Relaxed structures: Sc2ZnSnO6

The amount of N in Sc2ZnSnO6 was varied, by putting it in place of one O atom (site 2 of 2) in cells of 20 and 10 atoms. In each cell the atoms and the lattice relaxed.

N substituting for O (site 2 of 2) in Sc2ZnSnO6 (R3), 8.33% N, spin-polarized, relaxed in PBEsol (VASP):
20
Lattice="-5.3358 0.0267 -0.0617 -2.6448 -4.59 -0.0306 -2.5485 -1.5216 9.4732" pbc="T T T"
Sn -7.931 -4.566 0.082
Sc -5.237 -3.053 0.724
O -7.137 -3.208 1.541
O -4.178 -4.596 1.61
O -4.506 -1.349 1.627
Zn -2.634 -1.541 2.355
Sc -7.935 -4.573 3.071
O -6.078 -4.686 3.98
O -3.444 -2.909 3.998
O -6.335 -1.531 3.981
Sn -5.289 -3.036 4.863
Sc -2.63 -1.523 5.467
O -4.508 -4.413 6.311
O -6.89 -3.017 6.34
O -4.511 -1.655 6.308
Zn -7.979 -4.563 7.108
Sc -5.263 -3.038 7.822
N -8.637 -3.161 8.646
O -8.628 -5.949 8.704
O -6.185 -4.565 8.782

N substituting for O (site 2 of 2) in Sc2ZnSnO6 (R3), 16.7% N, spin-polarized, relaxed in PBEsol (VASP):
10
Lattice="5.3742 -0.0606 0.1296 2.6349 4.58 0.0611 0.1522 -3.0771 4.757" pbc="T T T"
Sn 5.4 -0.055 0.289
Sc 2.73 1.489 0.841
O 6.176 1.326 1.736
O 3.453 3.204 1.726
O 3.79 -0.054 1.777
Zn 2.674 -1.581 2.507
Sc 5.424 -0.069 3.262
N 2.011 -0.16 4.049
O 4.496 -1.591 4.221
O 4.681 1.63 4.152
